Relaxed structures: Ag3O4

Films of Ag3O4 with (010) faces were cut to different thicknesses. Each has the bulk's composition, and bare surfaces. The in-plane lattice was held at the bulk's, and all atoms relaxed.

Ag3O4 (P21/c), relaxed in r2SCAN (VASP):
{"group": "P2_1/c", "cell": {"a": 3.601, "b": 9.237, "c": 5.678, "beta": 104.52}, "sites": [["Ag", "2d", 0.5, 0, 0.5], ["Ag", "4e", 0.2124, 0.6416, 0.4502], ["O", "4e", 0.0253, 0.5447, 0.7267], ["O", "4e", 0.4528, 0.6911, 0.1682]]}

Ag3O4 (P21/c), relaxed in PBEsol (Quantum ESPRESSO):
{"group": "P2_1/c", "cell": {"a": 3.615, "b": 9.197, "c": 5.634, "beta": 104.62}, "sites": [["Ag", "2d", 0.5, 0, 0.5], ["Ag", "4e", 0.2149, 0.6412, 0.4511], ["O", "4e", 0.0231, 0.5455, 0.7282], ["O", "4e", 0.4601, 0.6917, 0.1711]]}

Ag3O4 (P21/c), relaxed in vdW-DF-C09 (SIESTA):
{"group": "P2_1/c", "cell": {"a": 3.486, "b": 9.313, "c": 5.674, "beta": 105.07}, "sites": [["Ag", "2d", 0.5, 0, 0.5], ["Ag", "4e", 0.222, 0.6431, 0.4544], ["O", "4e", 0.0001, 0.5492, 0.7265], ["O", "4e", 0.4908, 0.6917, 0.1784]]}

The (010) surface of Ag3O4 (P21/c), 4.6 Å film, relaxed in r2SCAN (VASP):
7
Lattice="5.678 0.0133 0 -0.9105 3.4844 0 0 0 16.5151" pbc="T T F"
O 3.939 1.528 6.739
Ag 2.33 2.649 7.082
O 0.498 3.404 7.491
Ag -0.455 1.742 8.258
O 4.27 0.093 9.025
Ag 2.438 0.849 9.433
O 0.829 1.97 9.776

The (010) surface of Ag3O4 (P21/c), 4.6 Å film, relaxed in vdW-DF-C09 (SIESTA):
7
Lattice="5.6725 0.0075 0 -0.9129 3.365 0 0 0 16.5151" pbc="T T F"
O 3.884 1.27 6.748
Ag 2.246 2.47 7.004
O 1.398 0.09 7.382
Ag -0.456 1.682 8.258
O 3.362 3.283 9.134
Ag 2.514 0.903 9.511
O 0.876 2.102 9.767

The (010) surface of Ag3O4 (P21/c), 9.2 Å film, relaxed in r2SCAN (VASP):
14
Lattice="5.678 0.0133 0 -0.9105 3.4844 0 0 0 21.0999" pbc="T T F"
O 4.134 1.707 6.616
Ag 2.444 2.695 7.009
O 0.65 3.437 7.831
Ag 5.187 1.772 8.296
O 4.16 0.167 8.916
Ag 2.372 0.793 9.561
O 0.579 1.679 10.021
O 3.418 1.685 11.079
Ag 5.211 0.799 11.539
O 1.321 0.16 12.184
Ag 2.348 1.766 12.804
O 3.489 3.444 13.269
Ag -0.395 2.688 14.091
O 1.295 1.7 14.484

The (010) surface of Ag3O4 (P21/c), 9.2 Å film, relaxed in PBEsol (Quantum ESPRESSO):
14
Lattice="5.6339 -0.0008 0 -0.9121 3.4972 0 0 0 21.0999" pbc="T T F"
O 4.082 1.694 6.627
Ag 2.41 2.678 7.05
O 0.635 3.443 7.833
Ag 5.143 1.764 8.301
O 4.14 0.154 8.931
Ag 2.353 0.799 9.564
O 0.579 1.707 10.023
O 3.395 1.706 11.077
Ag 5.17 0.798 11.536
O 1.324 0.154 12.169
Ag 2.327 1.764 12.799
O 3.452 3.443 13.267
Ag -0.406 2.678 14.05
O 1.265 1.694 14.473

The (010) surface of Ag3O4 (P21/c), 9.2 Å film, relaxed in vdW-DF-C09 (SIESTA):
14
Lattice="5.6725 0.0075 0 -0.9129 3.365 0 0 0 21.0999" pbc="T T F"
O 4.06 1.456 6.577
Ag 2.4 2.559 6.953
O 1.567 0.063 7.758
Ag 5.171 1.712 8.261
O 4.213 0.088 9
Ag 2.397 0.806 9.578
O 0.6 1.758 9.991
O 3.436 1.762 11.109
Ag 5.233 0.809 11.522
O 1.377 0.085 12.1
Ag 2.335 1.708 12.839
O 4.403 0.067 13.342
Ag -0.436 2.556 14.147
O 1.224 1.452 14.523

The (010) surface of Ag3O4 (P21/c), 13.8 Å film, relaxed in r2SCAN (VASP):
21
Lattice="5.678 0.0133 0 -0.9105 3.4844 0 0 0 25.6848" pbc="T T F"
O 4.138 1.58 6.626
Ag 2.476 2.652 6.974
O 0.666 3.372 7.817
Ag 5.209 1.702 8.299
O 4.195 0.1 8.954
Ag 2.387 0.726 9.539
O 0.614 1.622 10.023
O 3.382 1.578 11.091
Ag 5.223 0.741 11.523
O 1.266 0.092 12.45
Ag 2.384 1.749 12.842
O 3.501 3.406 13.235
Ag -0.455 2.757 14.162
O 1.385 1.92 14.594
O 4.153 1.876 15.661
Ag 2.381 2.772 16.145
O 0.573 3.397 16.73
Ag -0.441 1.796 17.386
O 4.101 0.125 17.868
Ag 2.292 0.845 18.711
O 0.629 1.918 19.058

The (010) surface of Ag3O4 (P21/c), 13.8 Å film, relaxed in PBEsol (Quantum ESPRESSO):
21
Lattice="5.6339 -0.0008 0 -0.9121 3.4972 0 0 0 25.6848" pbc="T T F"
O 4.098 1.591 6.634
Ag 2.437 2.61 7.038
O 0.654 3.37 7.821
Ag 5.166 1.689 8.303
O 4.167 0.081 8.954
Ag 2.366 0.725 9.548
O 0.61 1.638 10.027
O 3.359 1.6 11.088
Ag 5.179 0.739 11.529
O 1.266 0.081 12.444
Ag 2.361 1.748 12.842
O 3.456 3.416 13.241
Ag -0.458 2.758 14.156
O 1.363 1.896 14.597
O 4.112 1.859 15.657
Ag 2.356 2.771 16.137
O 0.555 3.416 16.731
Ag -0.444 1.808 17.382
O 4.068 0.127 17.864
Ag 2.285 0.887 18.647
O 0.623 1.905 19.051

The (010) surface of Ag3O4 (P21/c), 13.8 Å film, relaxed in vdW-DF-C09 (SIESTA):
21
Lattice="5.6725 0.0075 0 -0.9129 3.365 0 0 0 25.6848" pbc="T T F"
O 4.079 1.356 6.561
Ag 2.425 2.489 6.906
O 0.666 3.346 7.721
Ag 5.191 1.636 8.243
O 4.235 0.012 8.993
Ag 2.404 0.727 9.527
O 0.628 1.684 9.981
O 3.397 1.646 11.074
Ag 5.231 0.74 11.493
O 0.374 3.366 12.403
Ag 2.38 1.686 12.842
O 4.385 0.006 13.282
Ag -0.471 2.632 14.192
O 1.362 1.726 14.611
O 4.131 1.688 15.704
Ag 2.355 2.645 16.158
O 0.525 3.361 16.692
Ag -0.431 1.736 17.442
O 4.094 0.027 17.964
Ag 2.335 0.884 18.778
O 0.681 2.016 19.124
